Fe5Co2 (Fmmm)

The starting structure is that of Fe (Im-3m), with 2/7 of the Fe replaced by Co in one ordered arrangement.

How was it computed?
We optimised the atoms and lattice with plane-wave PBE, keeping the symmetry. We then ran r2SCAN on the result. For comparison we relaxed it with the machine-learned potential MACE-MPA-0.

Computing times, on virtual CPUs of a shared Intel Xeon (Granite Rapids) server
Method | k-points | One run
PBE | 15×15×15 | 93 s on 16 CPUs
r2SCAN | 15×15×15 | 1.7 min on 16 CPUs
MACE-MPA-0 | n/a | under 1 s on 1 CPU
One run is the wall time to compute the 7-atom cell from scratch, at fixed geometry with those k-points, plus any analysis of its bands, orbitals and charges, which differs between methods.

The density of states is a broadened average over interpolated bands, and can be 20% or more from the value at the Fermi level itself. The spins were started parallel, and another order may lie lower.

Where are the atoms?
The crystal is orthorhombic (Fmmm). Its primitive cell in JSON:
{"lattice_angstrom": [[1.4185, 2.0148, 0.0], [-1.4185, 2.0148, 0.0], [1.4185, 0.0, 14.0798]], "species": ["Fe", "Fe", "Fe", "Fe", "Fe", "Co", "Co"], "fractional": [[0.6422, 0.3578, 0.7157], [0.214, 0.786, 0.572], [0.786, 0.214, 0.428], [0.3578, 0.6422, 0.2843], [0.5, 0.5, 0.0], [0.0711, 0.9289, 0.8578], [0.9289, 0.0711, 0.1422]]}

What does the calculation predict?
Property | Method and value
Formation energy (eV/atom) | PBE gives −0.009, MACE-MPA-0 gives −0.005
Bulk modulus (GPa) | MACE-MPA-0 gives 209
Density of states within 0.4 eV of E_F (states/eV per atom) | PBE gives 0.91, r2SCAN gives 0.53

What is known of its stability?
At 0 K, MACE-MPA-0 finds no imaginary vibration at the zone centre.